Relaxed structures: SrBrI

In SrBrI, every Br atom was replaced by F or Cl. Each began in the structure of SrBrI, and the atoms and the lattice relaxed within its symmetry.

SrBrI (P4/nmm), relaxed in LDA (GPAW):
{"group": "P4/nmm", "origin": 2, "cell": {"a": 4.842, "c": 8.16}, "sites": [["Br", "2a", 0.25, 0.75, 0], ["I", "2c", 0.25, 0.25, 0.3666], ["Sr", "2c", 0.25, 0.25, 0.7715]]}

SrBrI (P4/nmm), relaxed in r2SCAN+D3(BJ) (our DFT code):
{"group": "P4/nmm", "origin": 2, "cell": {"a": 4.976, "c": 8.319}, "sites": [["Br", "2a", 0.25, 0.75, 0], ["I", "2c", 0.25, 0.25, 0.368], ["Sr", "2c", 0.25, 0.25, 0.773]]}

SrBrI (P4/nmm), relaxed in SCAN+rVV10 (VASP):
{"group": "P4/nmm", "origin": 2, "cell": {"a": 4.98, "c": 8.327}, "sites": [["Br", "2a", 0.25, 0.75, 0], ["I", "2c", 0.25, 0.25, 0.3678], ["Sr", "2c", 0.25, 0.25, 0.7732]]}

SrBrI (P4/nmm), relaxed in AM05 (SIESTA):
{"group": "P4/nmm", "origin": 2, "cell": {"a": 5.013, "c": 8.3}, "sites": [["Br", "2a", 0.25, 0.75, 0], ["I", "2c", 0.25, 0.25, 0.3684], ["Sr", "2c", 0.25, 0.25, 0.7733]]}

SrFI (P4/nmm), relaxed in SCAN+rVV10 (VASP):
{"group": "P4/nmm", "origin": 2, "cell": {"a": 4.251, "c": 8.803}, "sites": [["F", "2a", 0.25, 0.75, 0], ["I", "2c", 0.25, 0.25, 0.3315], ["Sr", "2c", 0.25, 0.25, 0.8496]]}

SrFI (P4/nmm), relaxed in AM05 (SIESTA):
{"group": "P4/nmm", "origin": 2, "cell": {"a": 4.238, "c": 9.445}, "sites": [["F", "2a", 0.25, 0.75, 0], ["I", "2c", 0.25, 0.25, 0.3163], ["Sr", "2c", 0.25, 0.25, 0.8571]]}

SrClI (P4/nmm), relaxed in r2SCAN (our DFT code):
{"group": "P4/nmm", "origin": 2, "cell": {"a": 4.816, "c": 8.285}, "sites": [["Cl", "2a", 0.25, 0.75, 0], ["I", "2c", 0.25, 0.25, 0.3642], ["Sr", "2c", 0.25, 0.25, 0.7865]]}

SrClI (P4/nmm), relaxed in PBEsol (our DFT code):
{"group": "P4/nmm", "origin": 2, "cell": {"a": 4.733, "c": 8.153}, "sites": [["Cl", "2a", 0.25, 0.75, 0], ["I", "2c", 0.25, 0.25, 0.3651], ["Sr", "2c", 0.25, 0.25, 0.7852]]}

SrClI (P4/nmm), relaxed in LDA (GPAW):
{"group": "P4/nmm", "origin": 2, "cell": {"a": 4.657, "c": 8.064}, "sites": [["Cl", "2a", 0.25, 0.75, 0], ["I", "2c", 0.25, 0.25, 0.3643], ["Sr", "2c", 0.25, 0.25, 0.784]]}

SrClI (P4/nmm), relaxed in r2SCAN+D3(BJ) (our DFT code):
{"group": "P4/nmm", "origin": 2, "cell": {"a": 4.777, "c": 8.239}, "sites": [["Cl", "2a", 0.25, 0.75, 0], ["I", "2c", 0.25, 0.25, 0.3641], ["Sr", "2c", 0.25, 0.25, 0.7854]]}

SrClI (P4/nmm), relaxed in SCAN+rVV10 (VASP):
{"group": "P4/nmm", "origin": 2, "cell": {"a": 4.779, "c": 8.246}, "sites": [["Cl", "2a", 0.25, 0.75, 0], ["I", "2c", 0.25, 0.25, 0.3641], ["Sr", "2c", 0.25, 0.25, 0.7855]]}

SrClI (P4/nmm), relaxed in AM05 (SIESTA):
{"group": "P4/nmm", "origin": 2, "cell": {"a": 4.81, "c": 8.226}, "sites": [["Cl", "2a", 0.25, 0.75, 0], ["I", "2c", 0.25, 0.25, 0.3652], ["Sr", "2c", 0.25, 0.25, 0.7857]]}

SrClI (P4/nmm), held on the lattice of SrBrI, relaxed in r2SCAN (our DFT code):
{"group": "P4/nmm", "origin": 2, "cell": {"a": 5.026, "c": 8.35}, "sites": [["Cl", "2a", 0.25, 0.75, 0], ["I", "2c", 0.25, 0.25, 0.3651], ["Sr", "2c", 0.25, 0.25, 0.7912]]}

SrClI (P4/nmm), held on the lattice of SrBrI, relaxed in PBEsol (our DFT code):
{"group": "P4/nmm", "origin": 2, "cell": {"a": 4.925, "c": 8.237}, "sites": [["Cl", "2a", 0.25, 0.75, 0], ["I", "2c", 0.25, 0.25, 0.3659], ["Sr", "2c", 0.25, 0.25, 0.7897]]}

SrClI (P4/nmm), held on the lattice of SrBrI, relaxed in LDA (GPAW):
{"group": "P4/nmm", "origin": 2, "cell": {"a": 4.842, "c": 8.16}, "sites": [["Cl", "2a", 0.25, 0.75, 0], ["I", "2c", 0.25, 0.25, 0.3647], ["Sr", "2c", 0.25, 0.25, 0.7888]]}

SrClI (P4/nmm), held on the lattice of SrBrI, relaxed in SCAN+rVV10 (VASP):
{"group": "P4/nmm", "origin": 2, "cell": {"a": 4.979, "c": 8.328}, "sites": [["Cl", "2a", 0.25, 0.75, 0], ["I", "2c", 0.25, 0.25, 0.3645], ["Sr", "2c", 0.25, 0.25, 0.7904]]}

SrClI (P4/nmm), held on the lattice of SrBrI, relaxed in AM05 (SIESTA):
{"group": "P4/nmm", "origin": 2, "cell": {"a": 5.013, "c": 8.3}, "sites": [["Cl", "2a", 0.25, 0.75, 0], ["I", "2c", 0.25, 0.25, 0.3665], ["Sr", "2c", 0.25, 0.25, 0.7898]]}
